Mn2AlAs (P-6m2)

This crystal was built from Fe2AlAs (P-6m2; itself made from FeGe by substitution) by replacing Fe by Mn.

How was it computed?
VASP relaxed the cell in PBEsol, with PBE PAW potentials (Al, Mn_pv, As), a 500 eV cutoff, Gaussian smearing of 0.1 eV. That geometry also served for LAK (VASP). A copy was also relaxed with the machine-learned potential PET-OMat-S.

Computing times, on virtual CPUs of a shared server
Method | k-points | One run
PBEsol (VASP) | 8×8×4 | 2.8 min on 8 CPUs
LAK (VASP) | 8×8×4 | 12 min on 4 CPUs
PET-OMat-S | n/a | under 1 s on 1 CPU
One run is the wall time to compute the 12-atom cell from scratch, at fixed geometry with those k-points, plus any analysis of its bands, orbitals and charges, which differs between methods.

The density of states is a broadened average over interpolated bands, and can be 20% or more from the value at the Fermi level itself. The formation energy's elemental references include antiferromagnetic fcc Mn. Bulk Mn2AlAs was computed with parallel spins. At its relaxed geometry under PBEsol, one antiparallel start ends about 55 meV per magnetic atom higher, and no other order was tried.

Where are the atoms?
The crystal is hexagonal (P-6m2). Its primitive cell in POSCAR format:
Mn2AlAs
1.0
2.4922 0 4.3166
-4.9844 0 0
0 -8.0968 0
Al Mn As
3 6 3
Direct
0.6667 0.3333 0.2524
0 0 0.5
0.6667 0.3333 0.7476
0.4981 0.9962 0
0.4981 0.5019 0
0.0038 0.5019 0
0.5014 0.0028 0.5
0.5014 0.4986 0.5
0.9972 0.4986 0.5
0 0 0
0.3333 0.6667 0.258
0.3333 0.6667 0.742

What does the calculation predict?
Property | PBEsol | PET-OMat-S | LAK
Formation energy (eV/atom) | −0.146 | −0.149 | n/a
Spin moment per atom (μB) | 0.81 | n/a | 1.18
Volume per atom (Å³) | 14.52 | 15.18 | n/a
Bulk modulus (GPa) | n/a | 104 | n/a
Density of states within 0.4 eV of E_F (states/eV per atom) | 0.83 | n/a | 0.48

It has no band gap in PBEsol, and the states at the Fermi level are mainly Mn d.

What is known of its stability?
At 0 K, PET-OMat-S finds no imaginary vibration in a supercell of 48 atoms.